Tetragonal ErNi4B4 from first principles

The starting structure is that of NdIr4B4 (P42/n), with Nd replaced by Er, and Ir replaced by Ni.

Method
VASP relaxed the atoms and the lattice in PBE, with PBE PAW potentials (B, Ni_pv, Er_3), a 520 eV cutoff, Gaussian smearing of 0.1 eV and 4×4×7 k-points along the computed cell's own vectors. The spins are collinear and spin–orbit coupling is left out, so no moment has an orbital part. An atom's moment is the part within a sphere round it, so the atoms' moments needn't add up to the cell's.

Computing times, on virtual CPUs of a shared server
Method | k-points | Work | Runs | Total CPU time
PBE (VASP) | 4×4×7 | 1 cell of 18 atoms, relaxed | 4 | 66 min
A total includes any relaxation, mostly from another method's geometry, and further runs for band edges, spin states, other properties or references, whose cells and meshes can differ.

The 4f electrons of Er are frozen in the core, as in Er³⁺, so no computed moment includes theirs. By Hund's rules the free ion has 9 μB, from spin and orbit together, and a crystal's field can lower that. The PBE formation energy is against the pure elements, each relaxed by the same method, and has no fitted corrections. In a test on known compounds, such values lay typically 0.05 eV per atom from measured enthalpies, and over 0.18 in one case of ten. It doesn't show whether the crystal is stable against other compounds.

Results
Property | Method and value
Net spin moment of the 18-atom cell, without the 4f electrons of Er | PBE gives 0.00 μB
Formation energy | PBE gives −0.412 eV/atom
Volume | PBE gives 10.41 Å³ per atom

In PBE the state given has no atom with a moment of 0.1 μB or more, and no gap or one of under 0.1 eV. Its spins started with sizes of 1.5 μB on Ni. The crystal was first relaxed from a start with parallel spins, and two other patterns of signs were then tried at that geometry. Both ended with much the same moments as the first. An order that wasn't tried may lie lower. The relaxation kept the symmetry of the atoms and their starting spins. Any distortions of under 0.02 Å were then averaged out.

Structure
The crystal is tetragonal (P42/n). Its 18-atom cell in fractional coordinates:
a, b, c = 7.022, 7.022, 3.802 Å; α, β, γ = 90°, 90°, 90°
B 0.7961 0.6676 0.6067
B 0.2961 0.1676 0.8933
B 0.8324 0.2961 0.1067
B 0.1676 0.7039 0.1067
B 0.2039 0.3324 0.6067
B 0.7039 0.8324 0.8933
B 0.6676 0.2039 0.3933
B 0.3324 0.7961 0.3933
Ni 0.1103 0.3553 0.1098
Ni 0.8897 0.6447 0.1098
Ni 0.1447 0.6103 0.6098
Ni 0.6447 0.1103 0.8902
Ni 0.3897 0.1447 0.3902
Ni 0.6103 0.8553 0.3902
Ni 0.3553 0.8897 0.8902
Ni 0.8553 0.3897 0.6098
Er 0.5 0.5 0
Er 0 0 0.5

Spin moments in μB, without the 4f electrons of Er, in the same order of atoms:
PBE: 0.00 0.00 0.00 0.00 0.00 0.00 0.00 0.00 0.00 0.00 0.00 0.00 0.00 0.00 0.00 0.00 0.00 0.00